Crystal record: NaAlSbH (R3m)

NaAlSbH was built from RbAlSbH (R3m) by replacing Rb by Na.

How was it computed?
r2SCAN: meta-GGA DFT (VASP), gave the structure
HSE06: hybrid DFT (VASP), at the r2SCAN geometry
PBEsol: plane-wave DFT (Quantum ESPRESSO), relaxed for itself
PBEsol+SOC: plane-wave DFT (GPAW), at the r2SCAN geometry

Computing times, on virtual CPUs of a shared Intel Xeon server
Method | k-points | One run
r2SCAN (VASP) | 8×8×8 | not given
PBEsol (Quantum ESPRESSO) | 8×8×8 | not given
PBEsol+SOC (GPAW) | 8×8×8 | 2.1 min on 2 CPUs
r2SCAN+D3(BJ) (GPAW) | 8×8×8 | 4.1 min on 2 CPUs
B1WC (VASP) | 4×4×4 | not given
HSE06 (VASP) | 4×4×4 | not given
One run is the wall time to compute the 4-atom cell from scratch, at fixed geometry with those k-points, plus any analysis of its bands, orbitals and charges, which differs between methods.

A machine-learned potential finds that this structure, once disturbed, distorts and gains at least 37 meV per atom.

Where are the atoms?
The crystal is trigonal (R3m). Its primitive cell in POSCAR format:
NaAlSbH
1.0
2.1426 3.7112 0
-2.1426 3.7112 0
0 -2.4741 5.93
H Al Na Sb
1 1 1 1
Direct
0.6118 0.6118 0.8354
0.5192 0.5192 0.5577
0.9959 0.9959 0.9876
0.7986 0.7986 0.3957

Na has 3 H at 2.63 Å; Al has 1 H at 1.65 and 3 Sb at 2.65 Å.

What is known of its stability?
At 0 K, PBEsol in the program VASP finds almost no stiffness against one strain.

What does the calculation predict?
Property | Method and value
Band gap (eV) | r2SCAN gives 1.63, HSE06 gives 1.90, PBEsol gives 1.19, PBEsol+SOC gives 1.02
Formation energy (eV/atom) | r2SCAN gives −0.322, PBEsol gives −0.210
Volume per atom (Å³) | r2SCAN gives 23.58, PBEsol gives 23.10
Harmonic-mean electron mass (m_e) | r2SCAN gives 0.335, PBEsol gives 0.316

In r2SCAN the gap is indirect; the valence edge is mainly Sb p. AK13 in the program VASP disagrees on the band gap, giving 2.73 eV.